Computed properties of Ag2Ga2SSe3 (R3m)

This crystal was built from In2Ga2SSe3 (R3m; itself made from GaSe by substitution) by replacing In by Ag.

We optimised the atoms and lattice with plane-wave r2SCAN+D3(BJ) in our DFT code, keeping the symmetry. For comparison we relaxed it with rVV10 (our DFT code) and BEEF-vdW (VASP).

Computing times, on virtual CPUs of a shared AMD EPYC server
Method | k-points | One run
r2SCAN+D3(BJ) (our DFT code) | 11×11×11 | 3.4 min on 2 CPUs
r2SCAN+D3(BJ) (VASP) | 11×11×11 | not given
rVV10 (our DFT code) | 11×11×11 | 4.2 min on 1 CPU
BEEF-vdW (VASP) | 11×11×11 | not given
HSE06+D3(BJ) (our DFT code) | 10×10×10 | 3.1 min on 16 CPUs
One run is the wall time to compute the 8-atom cell from scratch, at fixed geometry with those k-points, plus any analysis of its bands, orbitals and charges, which differs between methods.

A machine-learned potential finds that this structure, once disturbed, distorts and gains at least 181 meV per atom. The formation energy's elemental references include the S8 molecule. BEEF-vdW is a GGA with nonlocal correlation for dispersion forces, fitted with surface chemistry in mind. The density of states is a broadened average over interpolated bands, and can be 20% or more from the value at the Fermi level itself.

data_Ag2Ga2SSe3
_symmetry_space_group_name_H-M 'R3m'
_symmetry_Int_Tables_number 160
_cell_length_a 3.651
_cell_length_b 3.651
_cell_length_c 46.659
_cell_angle_alpha 90
_cell_angle_beta 90
_cell_angle_gamma 120
loop_
_atom_site_label
_atom_site_fract_x
_atom_site_fract_y
_atom_site_fract_z
S1 0 0 0.2159
Ga1 0 0 0.9737
Ga2 0 0 0.5266
Se1 0 0 0.6144
Se2 0 0 0.7294
Se3 0 0 0.1058
Ag1 0 0 0.4728
Ag2 0 0 0.0272

Formation energy (eV/atom): r2SCAN+D3(BJ) gives −0.069, rVV10 gives −0.071, BEEF-vdW gives −0.054
Volume per atom (Å³): r2SCAN+D3(BJ) gives 22.44, rVV10 gives 23.90, BEEF-vdW gives 24.87
Density of states at E_F (states/eV per atom): r2SCAN+D3(BJ) gives 0.65, rVV10 gives 0.71, BEEF-vdW gives 0.77

It has no band gap in r2SCAN+D3(BJ). It has none in HSE06+D3(BJ) either.